Relaxed structures: La2GeI2

Sheets with different numbers of (0001) layers were taken from layered La2GeI2, stacked as in the bulk. Each sheet stands free in vacuum, and its atoms and in-plane lattice relaxed.

La2GeI2 (P-3m1), relaxed in r2SCAN+D3(BJ):
{"group": "P-3m1", "cell": {"a": 4.478, "c": 10.901}, "sites": [["Ge", "1a", 0, 0, 0], ["I", "2d", "1/3", "2/3", 0.6575], ["La", "2d", "1/3", "2/3", 0.1538]]}

La2GeI2 (P-3m1), relaxed in rVV10:
{"group": "P-3m1", "cell": {"a": 4.508, "c": 10.82}, "sites": [["Ge", "1a", 0, 0, 0], ["I", "2d", "1/3", "2/3", 0.6516], ["La", "2d", "1/3", "2/3", 0.1566]]}

La2GeI2 (P-3m1), relaxed in r2SCAN+rVV10:
{"group": "P-3m1", "cell": {"a": 4.474, "c": 10.871}, "sites": [["Ge", "1a", 0, 0, 0], ["I", "2d", "1/3", "2/3", 0.6564], ["La", "2d", "1/3", "2/3", 0.1543]]}

A sheet of La2GeI2 (P-3m1), 1 layer, relaxed in r2SCAN+D3(BJ):
5
Lattice="4.4794 0 0 -2.2397 3.8793 0 0 0 20.5424" pbc="T T F"
I 2.24 1.293 6.528
La 0 2.586 8.593
Ge 0 0 10.271
La 2.24 1.293 11.949
I 0 2.586 14.015

A sheet of La2GeI2 (P-3m1), 1 layer, relaxed in rVV10:
5
Lattice="4.504 0 0 -2.252 3.9006 0 0 0 20.5424" pbc="T T F"
I 2.252 1.3 6.492
La 0 2.6 8.574
Ge 0 0 10.271
La 2.252 1.3 11.968
I 0 2.6 14.051

A sheet of La2GeI2 (P-3m1), 1 layer, relaxed in r2SCAN+rVV10:
5
Lattice="4.4737 0 0 -2.2368 3.8743 0 0 0 20.5424" pbc="T T F"
I 2.237 1.291 6.53
La 0 2.583 8.592
Ge 0 0 10.271
La 2.237 1.291 11.95
I 0 2.583 14.013

A sheet of La2GeI2 (P-3m1), 2 layers, relaxed in r2SCAN+D3(BJ):
10
Lattice="4.4796 0 0 -2.2398 3.8794 0 0 0 31.3671" pbc="T T F"
I 2.24 1.293 6.498
La 0 2.586 8.562
Ge 0 0 10.24
La 2.24 1.293 11.917
I 0 2.586 13.973
I 2.24 1.293 17.394
La 0 2.586 19.45
Ge 0 0 21.127
La 2.24 1.293 22.805
I 0 2.586 24.869

A sheet of La2GeI2 (P-3m1), 2 layers, relaxed in rVV10:
10
Lattice="4.506 0 0 -2.253 3.9023 0 0 0 31.3671" pbc="T T F"
I 2.253 1.301 6.493
La 0 2.602 8.574
Ge 0 0 10.271
La 2.253 1.301 11.965
I 0 2.602 14.042
I 2.253 1.301 17.325
La 0 2.602 19.402
Ge 0 0 21.097
La 2.253 1.301 22.793
I 0 2.602 24.874

A sheet of La2GeI2 (P-3m1), 2 layers, relaxed in r2SCAN+rVV10:
10
Lattice="4.4739 0 0 -2.2369 3.8745 0 0 0 31.3671" pbc="T T F"
I 2.237 1.292 6.503
La 0 2.583 8.565
Ge 0 0 10.244
La 2.237 1.292 11.922
I 0 2.583 13.981
I 2.237 1.292 17.387
La 0 2.583 19.445
Ge 0 0 21.123
La 2.237 1.292 22.802
I 0 2.583 24.864

A sheet of La2GeI2 (P-3m1), 3 layers, relaxed in r2SCAN+D3(BJ):
15
Lattice="4.481 0 0 -2.2405 3.8807 0 0 0 42.1918" pbc="T T F"
I 2.241 1.294 6.496
La 0 2.587 8.56
Ge 0 0 10.237
La 2.241 1.294 11.913
I 0 2.587 13.967
I 2.241 1.294 17.368
La 0 2.587 19.421
Ge 0 0 21.096
La 2.241 1.294 22.771
I 0 2.587 24.824
I 2.241 1.294 28.224
La 0 2.587 30.279
Ge 0 0 31.954
La 2.241 1.294 33.632
I 0 2.587 35.696

A sheet of La2GeI2 (P-3m1), 3 layers, relaxed in rVV10:
15
Lattice="4.5069 0 0 -2.2535 3.9031 0 0 0 42.1918" pbc="T T F"
I 2.253 1.301 6.499
La 0 2.602 8.58
Ge 0 0 10.276
La 2.253 1.301 11.971
I 0 2.602 14.046
I 2.253 1.301 17.326
La 0 2.602 19.402
Ge 0 0 21.096
La 2.253 1.301 22.79
I 0 2.602 24.865
I 2.253 1.301 28.145
La 0 2.602 30.221
Ge 0 0 31.916
La 2.253 1.301 33.611
I 0 2.602 35.693

A sheet of La2GeI2 (P-3m1), 3 layers, relaxed in r2SCAN+rVV10:
15
Lattice="4.4748 0 0 -2.2374 3.8753 0 0 0 42.1918" pbc="T T F"
I 2.237 1.292 6.494
La 0 2.584 8.555
Ge 0 0 10.234
La 2.237 1.292 11.912
I 0 2.584 13.969
I 2.237 1.292 17.362
La 0 2.584 19.419
Ge 0 0 21.096
La 2.237 1.292 22.773
I 0 2.584 24.83
I 2.237 1.292 28.223
La 0 2.584 30.28
Ge 0 0 31.958
La 2.237 1.292 33.636
I 0 2.584 35.698
